Relaxed structures: GeSb2Se2Te2

In GeSb2Se2Te2, every Sb atom was replaced by Sc or Bi. Each began in the structure of GeSb2Se2Te2, and the atoms and the lattice relaxed within its symmetry.

GeSb2Se2Te2 (R-3m), unstable to distortion according to a learned potential, relaxed in PBEsol (VASP):
{"group": "R-3m", "cell": {"a": 4.116, "c": 37.241}, "sites": [["Ge", "3a", 0, 0, 0], ["Sb", "6c", 0, 0, 0.1405], ["Se", "6c", 0, 0, 0.4309], ["Te", "6c", 0, 0, 0.2892]]}

GeSc2Se2Te2 (R-3m), unstable to distortion according to a learned potential, relaxed in PBEsol (VASP):
{"group": "R-3m", "cell": {"a": 3.786, "c": 46.746}, "sites": [["Ge", "3a", 0, 0, 0], ["Sc", "6c", 0, 0, 0.1337], ["Se", "6c", 0, 0, 0.4383], ["Te", "6c", 0, 0, 0.2965]]}

GeBi2Se2Te2 (R-3m), unstable to distortion according to a learned potential, relaxed in PBEsol (VASP):
{"group": "R-3m", "cell": {"a": 4.124, "c": 39.13}, "sites": [["Bi", "6c", 0, 0, 0.1353], ["Ge", "3a", 0, 0, 0], ["Se", "6c", 0, 0, 0.4259], ["Te", "6c", 0, 0, 0.292]]}
